Crystal record: Sn2GeC2Si7 (Cm)

This crystal was built from Sn2Ge3Si7 (Cm; itself made from Si by substitution) by replacing 66.7% of the Ge by C in an ordered pattern.

Structure relaxed by PBE in the program VASP.

Computing times, on virtual CPUs of a shared server
Method | k-points | One run
PBE (VASP) | 9×9×3 | 3.4 min on 6 CPUs
One run is the wall time to compute the 12-atom cell from scratch, at fixed geometry with those k-points, plus any analysis of its bands, orbitals and charges, which differs between methods.

The density of states is a broadened average over interpolated bands, and can be 20% or more from the value at the Fermi level itself. The formation energy's elemental references include diamond-cubic C.

{"space_group": "Cm (No. 8)", "abc_angstrom": [12.7, 3.743, 10.798], "angles": [90, 115.37, 90], "sites": [["Si", "2a", 0.5009, 0, 0.3926], ["Si", "2a", 0.1241, 0, 0.6975], ["Si", "2a", 0.6632, 0, 0.5963], ["Si", "2a", 0.5003, 0, 0.8343], ["Si", "2a", 0.8405, 0, 0.0538], ["Si", "2a", 0.8392, 0, 0.5583], ["Si", "2a", 0.3207, 0, 0.4064], ["C", "2a", 0.9874, 0, 0.7309], ["C", "2a", 0.1907, 0, 0.2231], ["Ge", "2a", 0.6767, 0, 0.106], ["Sn", "2a", 0.0323, 0, 0.2561], ["Sn", "2a", 0.324, 0, 0.8948]]}

In PBE it is unstable against its elements.

Formation energy (eV/atom): PBE gives 0.434
Volume per atom (Å³): PBE gives 19.33
Density of states within 0.4 eV of E_F (states/eV per atom): PBE gives 0.20

It has no band gap in PBE. The machine-learned potential SevenNet-l3i5 has no result, as it relaxes the crystal to another structure.